Relaxed structures: In2Ga2As3Sb

In In2Ga2As3Sb, a fraction x of the Ga atoms was replaced by Al. Every composition used one cell of 8 atoms with 2 of these sites, and the atoms and the lattice relaxed.

In2Ga2As3Sb (Pmm2), relaxed in PBEsol (GPAW):
{"group": "Pmm2", "cell": {"a": 4.241, "b": 8.454, "c": 5.997}, "sites": [["As", "1a", 0, 0, 0.7308], ["As", "2h", 0.5, 0.2434, 0.2671], ["Ga", "1c", 0.5, 0, 0.5068], ["Ga", "1d", 0.5, 0.5, 0.4776], ["In", "2g", 0, 0.2376, 0.0089], ["Sb", "1b", 0, 0.5, 0.7328]]}

In2Ga2As3Sb (Pmm2), relaxed in LDA (VASP):
{"group": "Pmm2", "cell": {"a": 4.202, "b": 8.37, "c": 5.947}, "sites": [["As", "1a", 0, 0, 0.729], ["As", "2h", 0.5, 0.2431, 0.2687], ["Ga", "1c", 0.5, 0, 0.5071], ["Ga", "1d", 0.5, 0.5, 0.4763], ["In", "2g", 0, 0.2373, 0.0092], ["Sb", "1b", 0, 0.5, 0.7317]]}

In2Al2As3Sb (Pmm2), relaxed in LDA (VASP):
{"group": "Pmm2", "cell": {"a": 4.217, "b": 8.406, "c": 5.929}, "sites": [["Al", "1c", 0.5, 0, 0.5078], ["Al", "1d", 0.5, 0.5, 0.4732], ["As", "1a", 0, 0, 0.7286], ["As", "2h", 0.5, 0.2423, 0.2694], ["In", "2g", 0, 0.2371, 0.0091], ["Sb", "1b", 0, 0.5, 0.7334]]}

In2Al2As3Sb (Pmm2), relaxed in r2SCAN (VASP):
{"group": "Pmm2", "cell": {"a": 4.253, "b": 8.47, "c": 6.003}, "sites": [["Al", "1c", 0.5, 0, 0.5075], ["Al", "1d", 0.5, 0.5, 0.4737], ["As", "1a", 0, 0, 0.7273], ["As", "2h", 0.5, 0.2424, 0.2706], ["In", "2g", 0, 0.237, 0.0091], ["Sb", "1b", 0, 0.5, 0.732]]}
